InGaPBi (Cm)

This crystal was modelled from InGaPSb (Cm; itself made from GaP by substitution) by replacing Sb by Bi.

The geometry is from PBEsol (VASP, 450 eV cutoff) under symmetry constraints. Values from the machine-learned potential SevenNet-l3i5 follow a separate relaxation.

Computing times, on virtual CPUs of a shared server
Method | k-points | One run
PBEsol (VASP) | 7×7×3 | not given
r2SCAN (GPAW) | 7×7×3 | 15 min on 8 CPUs
SevenNet-l3i5 | n/a | under 1 s on 1 CPU
One run is the wall time to compute the 12-atom cell from scratch, at fixed geometry with those k-points, plus any analysis of its bands, orbitals and charges, which differs between methods.

The formation energy's elemental references include orthorhombic P.

The crystal is monoclinic (Cm). Its primitive cell in extended XYZ format, in Å:
12
Lattice="-3.0914 -2.1377 -6.4068 -3.0914 2.1377 -6.4068 12.2903 0 -0.0093" pbc="T T T"
P 7.929 0 -2.138
P -4.789 0 -10.67
P 1.326 0 -1.99
Ga -6.002 0 -12.746
Ga 6.376 0 -0.331
Ga 6.081 0 -8.727
In -0.215 0 -4.054
In -0.366 0 -8.498
In 6.328 0 -4.097
Bi 1.606 0 -6.407
Bi 1.39 0 -10.731
Bi 7.763 0 -6.543

Property | Method and value
Formation energy (eV/atom) | PBEsol gives −0.049, SevenNet-l3i5 gives −0.093
Volume per atom (Å³) | PBEsol gives 28.06, SevenNet-l3i5 gives 29.51
Bulk modulus (GPa) | SevenNet-l3i5 gives 46

It has no band gap in PBEsol.

At 0 K, SevenNet-l3i5 finds no imaginary vibration in a supercell of 48 atoms.